Computed properties of HfWSi (Ima2)

The starting structure is that of Ta2Si (I4/mcm), with Ta replaced by equal parts of Hf and W in one ordered arrangement.

How was it computed?
PBEsol: plane-wave DFT (VASP), gave the structure
PET-OMAD-S: machine-learned potential, relaxed for itself

Computing times, on virtual CPUs of a shared server
Method | k-points | One run
PBEsol (VASP) | 10×10×10 | 4.1 min on 1 CPU
LAK (VASP) | 10×10×10 | 4.6 min on 2 CPUs
PET-OMAD-S | n/a | under 1 s on 1 CPU
One run is the wall time to compute the 6-atom cell from scratch, at fixed geometry with those k-points, plus any analysis of its bands, orbitals and charges, which differs between methods.

The plasma energy is the unscreened one, from the bands' slopes on the Fermi surface, which was sampled on a fine grid of its own, and not on the k-mesh. It is not the plasmon's energy, which is shifted by transitions between bands. Among metals that have been measured, Drude fits to optical data mostly come within 10% of such values for simple and noble metals. They are up to about 40% lower for transition metals and their compounds, and lower still for strongly correlated ones. The mean over directions is a root mean square. Spin-orbit coupling can matter with Hf and W: in tests on metals with 5d elements, it lowered the plasma energy by 5% typically and 17% at most. The product ρλ of resistivity and mean free path follows from the Fermi surface alone, which was sampled on a fine grid of its own, and not on the k-mesh. It assumes one mean free path λ for all electrons, and gives neither ρ nor λ by itself. The smaller it is, the less resistivity a thin film's or wire's surfaces add. As a guide to real films it is rough: among metals that have been measured, fits to resistivity against thickness match it for some, and are larger for most, at times tenfold. The mean over directions is a harmonic one. Spin-orbit coupling can matter with Hf and W: in tests on W and Pt, it raised ρλ by 10 to 25%.

What does the calculation predict?
Property | Method and value
Formation energy (eV/atom) | PBEsol gives −0.483, PET-OMAD-S gives −0.485
Volume per atom (Å³) | PBEsol gives 16.00, PET-OMAD-S gives 16.02
Drude plasma energy (mean over directions), in eV | PBEsol gives 2.70
Resistivity times mean free path, ρλ (mean over directions), in 10⁻¹⁶ Ω m² | PBEsol gives 24.0

It has no band gap in PBEsol, and the states at the Fermi level are mainly W d and Hf d.

What is known of its stability?
At 0 K, PET-OMAD-S finds no imaginary vibration in a supercell of 48 atoms.

Where are the atoms?
The crystal is orthorhombic (Ima2). Its primitive cell in extended XYZ format, in Å:
6
Lattice="-2.5266 3.1086 3.0552 2.5266 -3.1086 3.0552 2.5266 3.1086 -3.0552" pbc="T T T"
Si 0 0 1.583
Si 2.527 0 1.583
Hf 1.263 2.152 2.474
Hf 1.263 0.957 -0.582
W 1.263 -1.102 3.581
W 1.263 4.211 0.526